Relaxed structures: Hf5Ga6

One point defect at a time was put into Hf5Ga6: Hf vacancy (site 1 of 3); Hf vacancy (site 2 of 3). The perfect cell has 44 atoms. Its lattice was held, and the atoms relaxed.

Hf5Ga6 (Cmmm), relaxed in r2SCAN:
{"group": "Cmmm", "cell": {"a": 3.831, "b": 27.409, "c": 3.809}, "sites": [["Ga", "4i", 0, 0.2793, 0], ["Ga", "4j", 0, 0.0958, 0.5], ["Ga", "4j", 0, 0.4576, 0.5], ["Hf", "2a", 0, 0, 0], ["Hf", "4i", 0, 0.3801, 0], ["Hf", "4j", 0, 0.1961, 0.5]]}

Hf5Ga6 (Cmmm), relaxed in PBEsol:
{"group": "Cmmm", "cell": {"a": 3.822, "b": 27.316, "c": 3.763}, "sites": [["Ga", "4i", 0, 0.2793, 0], ["Ga", "4j", 0, 0.0958, 0.5], ["Ga", "4j", 0, 0.4575, 0.5], ["Hf", "2a", 0, 0, 0], ["Hf", "4i", 0, 0.3796, 0], ["Hf", "4j", 0, 0.1958, 0.5]]}

A neutral Hf vacancy (site 1 of 3) in Hf5Ga6 (Cmmm), 44-atom cell, relaxed in r2SCAN:
{"group": "C2/m", "cell": {"a": 8.528, "b": 27.409, "c": 7.662, "beta": 116.7}, "sites": [["Ga", "4g", 0, 0.2804, 0], ["Ga", "4h", 0, 0.2799, 0.5], ["Ga", "8j", 0.0009, 0.2217, 0.2501], ["Ga", "8j", 0.2404, 0.0424, 0.8757], ["Ga", "8j", 0.2416, 0.0424, 0.3651], ["Ga", "8j", 0.2455, 0.406, 0.3728], ["Ga", "8j", 0.247, 0.098, 0.1235], ["Hf", "2c", 0, 0, 0.5], ["Hf", "4g", 0, 0.3814, 0], ["Hf", "4h", 0, 0.3807, 0.5], ["Hf", "4i", 0.0049, 0.5, 0.2517], ["Hf", "8j", 0.0003, 0.1216, 0.2567], ["Hf", "8j", 0.2476, 0.1955, 0.6241], ["Hf", "8j", 0.249, 0.1971, 0.1243]]}

A neutral Hf vacancy (site 1 of 3) in Hf5Ga6 (Cmmm), 44-atom cell, relaxed in PBEsol:
{"group": "C2/m", "cell": {"a": 8.441, "b": 27.316, "c": 7.644, "beta": 116.92}, "sites": [["Ga", "4g", 0, 0.2807, 0], ["Ga", "4h", 0, 0.2802, 0.5], ["Ga", "8j", 0.001, 0.222, 0.2505], ["Ga", "8j", 0.2387, 0.0424, 0.8766], ["Ga", "8j", 0.2398, 0.0425, 0.3625], ["Ga", "8j", 0.2452, 0.4064, 0.3726], ["Ga", "8j", 0.2457, 0.0987, 0.1228], ["Hf", "2c", 0, 0, 0.5], ["Hf", "4g", 0, 0.3812, 0], ["Hf", "4h", 0, 0.3806, 0.5], ["Hf", "4i", 0.006, 0.5, 0.2523], ["Hf", "8j", 0.0002, 0.1225, 0.2587], ["Hf", "8j", 0.2475, 0.195, 0.6239], ["Hf", "8j", 0.2483, 0.1971, 0.124]]}

A neutral Hf vacancy (site 2 of 3) in Hf5Ga6 (Cmmm), 44-atom cell, relaxed in r2SCAN:
43
Lattice="-7.6623 0 0 3.8311 0 -7.6188 1.9156 -13.7043 3.8094" pbc="T T T"
Hf -0.019 -5.41 -5.715
Hf 3.85 -5.41 -5.715
Ga -1.918 -1.183 -5.686
Ga -3.875 -2.661 -5.619
Ga 0.045 -2.656 -5.607
Ga 1.918 -1.182 -5.581
Hf -0.011 -10.386 -3.809
Hf 3.842 -10.386 -3.81
Ga 0.021 -7.644 -3.811
Ga 3.81 -7.644 -3.807
Ga -1.916 -6.04 -3.809
Ga 1.916 -5.954 -3.809
Hf -1.916 -3.323 -3.809
Ga 3.827 -12.553 -1.956
Ga -3.876 -2.656 -2.011
Ga 0.044 -2.661 -2
Ga -5.749 -1.182 -2.038
Ga 0.004 -12.549 -1.94
Ga -1.916 -11.084 -1.905
Ga 1.916 -11.072 -1.913
Hf -1.912 -8.317 -1.917
Hf 1.913 -8.322 -1.902
Hf -3.812 -5.41 -1.903
Hf -0.019 -5.41 -1.904
Ga -1.913 -1.183 -1.933
Hf -1.892 -13.599 0
Hf 1.892 -13.599 0
Hf -3.831 -10.429 0
Hf 0 -10.422 0
Ga -3.831 -7.652 0
Ga 0 -7.647 0
Ga -5.746 -6.008 -0.017
Ga -1.916 -6.008 0.017
Hf -5.738 -3.22 0.005
Hf -1.924 -3.22 -0.005
Hf -3.831 -0.113 0
Hf 0 -0.098 0
Ga -0.004 -12.549 1.94
Ga -1.916 -11.072 1.913
Ga 1.916 -11.084 1.905
Hf -5.75 -8.317 1.917
Hf -1.913 -8.322 1.902
Ga -3.827 -12.553 1.956

A neutral Hf vacancy (site 2 of 3) in Hf5Ga6 (Cmmm), 44-atom cell, relaxed in PBEsol:
43
Lattice="-7.6436 0 0 3.8218 0 -7.5264 1.9109 -13.6578 3.7632" pbc="T T T"
Hf -0.032 -5.388 -5.653
Hf 3.854 -5.388 -5.652
Ga -1.913 -1.186 -5.604
Ga -3.876 -2.661 -5.538
Ga 0.056 -2.656 -5.523
Ga 1.914 -1.172 -5.51
Hf -0.009 -10.328 -3.765
Hf 3.831 -10.328 -3.762
Ga 0.028 -7.608 -3.765
Ga 3.794 -7.608 -3.761
Ga -1.911 -6.031 -3.763
Ga 1.911 -5.9 -3.763
Hf -1.911 -3.339 -3.763
Ga -3.878 -2.656 -2.004
Ga 0.054 -2.661 -1.988
Ga -5.736 -1.172 -2.017
Ga 0.004 -12.507 -1.93
Ga 3.818 -12.505 -1.941
Ga -1.91 -11.043 -1.884
Ga 1.91 -11.032 -1.89
Hf -1.908 -8.296 -1.897
Hf 1.908 -8.301 -1.88
Hf -3.79 -5.388 -1.873
Hf -0.032 -5.388 -1.874
Ga -1.909 -1.186 -1.923
Hf -1.884 -13.533 0.001
Hf 1.884 -13.533 -0.001
Hf -3.822 -10.384 0
Hf 0 -10.382 0
Ga -3.822 -7.632 0
Ga 0 -7.629 0
Ga -5.733 -5.996 -0.028
Ga -1.911 -5.996 0.028
Hf -5.722 -3.226 0.013
Hf -1.922 -3.226 -0.013
Hf -3.822 -0.122 0
Hf 0 -0.107 0
Ga -3.818 -12.505 1.941
Ga -0.004 -12.507 1.93
Ga -1.91 -11.032 1.89
Ga 1.91 -11.043 1.884
Hf -5.736 -8.296 1.897
Hf -1.908 -8.301 1.88
